Relaxed structures: IrPd2Sn4

Films of IrPd2Sn4 were cut with (11-20) or (10-11) faces. Each has the bulk's composition, and bare surfaces. Indices refer to the conventional cell of the ordered crystal (R-3m). The in-plane lattice was held at the bulk's, and all atoms relaxed.

IrPd2Sn4 (R-3m), relaxed in PBEsol:
{"group": "R-3m", "cell": {"a": 4.193, "c": 28.441}, "sites": [["Ir", "3a", 0, 0, 0], ["Pd", "6c", 0, 0, 0.0965], ["Sn", "6c", 0, 0, 0.199], ["Sn", "6c", 0, 0, 0.3763]]}

The (11-20) surface of IrPd2Sn4 (R-3m), 10.5 Å film, relaxed in r2SCAN:
35
Lattice="9.8628 0.0096 0 -1.8049 7.0671 0 0 0 21.3873" pbc="T T F"
Sn 3.518 2.098 6.24
Sn 4.54 4.979 6.24
Pd 6.251 2.966 6.552
Pd 1.807 4.11 6.552
Sn 8.254 1.03 6.702
Ir -0.902 3.534 6.728
Sn -0.196 6.047 6.702
Sn 5.425 1.457 8.511
Sn 2.633 5.62 8.511
Ir 0 0 8.571
Pd 2.727 0.67 8.557
Sn 0.652 2.651 8.636
Sn 7.406 4.426 8.636
Pd 5.33 6.406 8.557
Sn 8.395 0.879 10.694
Sn 3.457 2.129 10.694
Pd 6.252 2.835 10.694
Ir -0.902 3.534 10.694
Pd 1.806 4.242 10.694
Sn 4.601 4.948 10.694
Sn -0.337 6.198 10.694
Ir 0 0 12.817
Pd 2.727 0.67 12.83
Sn 0.652 2.651 12.752
Sn 7.406 4.426 12.752
Pd 5.33 6.406 12.83
Sn 5.425 1.457 12.876
Sn 2.633 5.62 12.876
Sn 8.254 1.03 14.686
Ir -0.902 3.534 14.659
Sn -0.196 6.047 14.686
Pd 6.251 2.966 14.835
Pd 1.807 4.11 14.835
Sn 3.518 2.098 15.147
Sn 4.54 4.979 15.147

The (11-20) surface of IrPd2Sn4 (R-3m), 10.5 Å film, relaxed in PBEsol:
35
Lattice="9.7847 0.0003 0 -1.7973 7.0372 0 0 0 21.3873" pbc="T T F"
Sn 3.477 2.08 6.277
Sn 4.51 4.957 6.277
Pd 6.203 2.939 6.555
Pd 1.785 4.098 6.555
Sn 8.18 1.01 6.707
Ir -0.899 3.519 6.734
Sn -0.193 6.028 6.707
Sn 5.396 1.444 8.527
Sn 2.591 5.594 8.527
Ir 0 0 8.582
Pd 2.698 0.668 8.569
Sn 0.656 2.642 8.642
Sn 7.331 4.396 8.642
Pd 5.29 6.369 8.569
Sn 8.309 0.864 10.694
Sn 3.417 2.115 10.694
Pd 6.206 2.816 10.694
Ir -0.899 3.519 10.694
Pd 1.781 4.222 10.694
Sn 4.57 4.923 10.694
Sn -0.322 6.174 10.694
Sn 0.656 2.642 12.745
Sn 7.331 4.396 12.745
Ir 0 0 12.805
Pd 2.698 0.668 12.818
Pd 5.29 6.369 12.818
Sn 5.396 1.444 12.86
Sn 2.591 5.594 12.86
Sn 8.18 1.01 14.681
Ir -0.899 3.519 14.653
Sn -0.193 6.028 14.681
Pd 6.203 2.939 14.832
Pd 1.785 4.098 14.832
Sn 3.477 2.08 15.111
Sn 4.51 4.957 15.111

The (10-11) surface of IrPd2Sn4 (R-3m), 10.8 Å film, relaxed in r2SCAN:
21
Lattice="4.2112 0 0 -2.1056 9.6354 0 0 0 22.9167" pbc="T T F"
Sn 0 3.449 6.844
Sn 2.106 7.966 6.999
Pd 0 6.302 7.534
Ir 0 9.117 8.015
Pd 2.106 2.225 8.182
Sn 2.106 4.976 8.45
Sn 0 0.716 9.262
Sn 0 7.609 10.155
Sn 2.106 3.061 10.731
Pd 2.106 5.928 11.032
Ir 2.106 8.708 11.458
Pd 0 1.852 11.885
Sn 0 4.719 12.186
Sn 2.106 0.171 12.762
Sn 2.106 7.065 13.655
Sn 0 2.804 14.466
Pd 0 5.555 14.735
Ir 0 8.299 14.902
Pd 2.106 1.478 15.383
Sn 2.106 9.45 15.917
Sn 2.106 4.331 16.072

The (10-11) surface of IrPd2Sn4 (R-3m), 10.8 Å film, relaxed in PBEsol:
21
Lattice="4.1934 0 0 -2.0967 9.5575 0 0 0 22.9167" pbc="T T F"
Sn 0 3.426 6.884
Sn 2.097 7.902 7.017
Pd 0 6.265 7.546
Ir 0 9.064 8.018
Pd 2.097 2.214 8.186
Sn 2.097 4.954 8.482
Sn 0 0.722 9.273
Sn 0 7.54 10.148
Sn 2.097 3.025 10.734
Pd 2.097 5.89 11.037
Ir 2.097 8.637 11.458
Pd 0 1.828 11.88
Sn 0 4.692 12.182
Sn 2.097 0.178 12.768
Sn 2.097 6.996 13.644
Sn 0 2.763 14.434
Pd 0 5.503 14.73
Ir 0 8.211 14.899
Pd 2.097 1.453 15.371
Sn 2.097 9.373 15.9
Sn 2.097 4.291 16.033
